Relaxed structures: Sc4Pd3In

In Sc4Pd3In, every Pd atom was replaced by Ni or Pt. Each began in the structure of Sc4Pd3In, and the atoms and the lattice relaxed within its symmetry.

Sc4Pd3In (R-3m), relaxed in PBEsol (our DFT code):
{"group": "R-3m", "cell": {"a": 4.712, "c": 23.067}, "sites": [["In", "3b", 0, 0, 0.5], ["Pd", "3a", 0, 0, 0], ["Pd", "6c", 0, 0, 0.2432], ["Sc", "6c", 0, 0, 0.1179], ["Sc", "6c", 0, 0, 0.3697]]}

Sc4Pd3In (R-3m), relaxed in OFR2 (VASP):
{"group": "R-3m", "cell": {"a": 4.725, "c": 23.142}, "sites": [["In", "3b", 0, 0, 0.5], ["Pd", "3a", 0, 0, 0], ["Pd", "6c", 0, 0, 0.2432], ["Sc", "6c", 0, 0, 0.118], ["Sc", "6c", 0, 0, 0.3699]]}

Sc4Pd3In (R-3m), relaxed in r2SCAN+rVV10 (our DFT code):
{"group": "R-3m", "cell": {"a": 4.736, "c": 23.175}, "sites": [["In", "3b", 0, 0, 0.5], ["Pd", "3a", 0, 0, 0], ["Pd", "6c", 0, 0, 0.243], ["Sc", "6c", 0, 0, 0.1178], ["Sc", "6c", 0, 0, 0.3696]]}

Sc4Pd3In (R-3m), relaxed in HSE06 (our DFT code):
{"group": "R-3m", "cell": {"a": 4.762, "c": 23.344}, "sites": [["In", "3b", 0, 0, 0.5], ["Pd", "3a", 0, 0, 0], ["Pd", "6c", 0, 0, 0.2425], ["Sc", "6c", 0, 0, 0.1177], ["Sc", "6c", 0, 0, 0.3699]]}

Sc4Ni3In (R-3m), relaxed in PBEsol (our DFT code):
{"group": "R-3m", "cell": {"a": 4.568, "c": 22.365}, "sites": [["In", "3b", 0, 0, 0.5], ["Ni", "3a", 0, 0, 0], ["Ni", "6c", 0, 0, 0.2446], ["Sc", "6c", 0, 0, 0.1149], ["Sc", "6c", 0, 0, 0.3674]]}

Sc4Ni3In (R-3m), relaxed in r2SCAN+rVV10 (our DFT code):
{"group": "R-3m", "cell": {"a": 4.592, "c": 22.463}, "sites": [["In", "3b", 0, 0, 0.5], ["Ni", "3a", 0, 0, 0], ["Ni", "6c", 0, 0, 0.2449], ["Sc", "6c", 0, 0, 0.1149], ["Sc", "6c", 0, 0, 0.3673]]}

Sc4Ni3In (R-3m), relaxed in HSE06 (our DFT code):
{"group": "R-3m", "cell": {"a": 4.617, "c": 22.593}, "sites": [["In", "3b", 0, 0, 0.5], ["Ni", "3a", 0, 0, 0], ["Ni", "6c", 0, 0, 0.2438], ["Sc", "6c", 0, 0, 0.1145], ["Sc", "6c", 0, 0, 0.3674]]}

Sc4Pt3In (R-3m), relaxed in PBEsol (our DFT code):
{"group": "R-3m", "cell": {"a": 4.694, "c": 23.051}, "sites": [["In", "3b", 0, 0, 0.5], ["Pt", "3a", 0, 0, 0], ["Pt", "6c", 0, 0, 0.2408], ["Sc", "6c", 0, 0, 0.1179], ["Sc", "6c", 0, 0, 0.3695]]}

Sc4Pt3In (R-3m), relaxed in OFR2 (VASP):
{"group": "R-3m", "cell": {"a": 4.705, "c": 23.145}, "sites": [["In", "3b", 0, 0, 0.5], ["Pt", "3a", 0, 0, 0], ["Pt", "6c", 0, 0, 0.2403], ["Sc", "6c", 0, 0, 0.1178], ["Sc", "6c", 0, 0, 0.3697]]}

Sc4Pt3In (R-3m), relaxed in r2SCAN+rVV10 (our DFT code):
{"group": "R-3m", "cell": {"a": 4.713, "c": 23.169}, "sites": [["In", "3b", 0, 0, 0.5], ["Pt", "3a", 0, 0, 0], ["Pt", "6c", 0, 0, 0.2402], ["Sc", "6c", 0, 0, 0.1177], ["Sc", "6c", 0, 0, 0.3695]]}

Sc4Pt3In (R-3m), relaxed in HSE06 (our DFT code):
{"group": "R-3m", "cell": {"a": 4.732, "c": 23.303}, "sites": [["In", "3b", 0, 0, 0.5], ["Pt", "3a", 0, 0, 0], ["Pt", "6c", 0, 0, 0.2398], ["Sc", "6c", 0, 0, 0.1175], ["Sc", "6c", 0, 0, 0.3697]]}

Sc4Ni3In (R-3m), held on the lattice of Sc4Pd3In, relaxed in r2SCAN (our DFT code):
{"group": "R-3m", "cell": {"a": 4.754, "c": 23.269}, "sites": [["In", "3b", 0, 0, 0.5], ["Ni", "3a", 0, 0, 0], ["Ni", "6c", 0, 0, 0.2472], ["Sc", "6c", 0, 0, 0.1141], ["Sc", "6c", 0, 0, 0.3672]]}

Sc4Ni3In (R-3m), held on the lattice of Sc4Pd3In, relaxed in PBEsol (our DFT code):
{"group": "R-3m", "cell": {"a": 4.712, "c": 23.067}, "sites": [["In", "3b", 0, 0, 0.5], ["Ni", "3a", 0, 0, 0], ["Ni", "6c", 0, 0, 0.2465], ["Sc", "6c", 0, 0, 0.1143], ["Sc", "6c", 0, 0, 0.3673]]}

Sc4Ni3In (R-3m), held on the lattice of Sc4Pd3In, relaxed in r2SCAN+rVV10 (our DFT code):
{"group": "R-3m", "cell": {"a": 4.736, "c": 23.176}, "sites": [["In", "3b", 0, 0, 0.5], ["Ni", "3a", 0, 0, 0], ["Ni", "6c", 0, 0, 0.2468], ["Sc", "6c", 0, 0, 0.1143], ["Sc", "6c", 0, 0, 0.3673]]}

Sc4Ni3In (R-3m), held on the lattice of Sc4Pd3In, relaxed in HSE06 (our DFT code):
{"group": "R-3m", "cell": {"a": 4.762, "c": 23.344}, "sites": [["In", "3b", 0, 0, 0.5], ["Ni", "3a", 0, 0, 0], ["Ni", "6c", 0, 0, 0.2457], ["Sc", "6c", 0, 0, 0.1138], ["Sc", "6c", 0, 0, 0.3673]]}
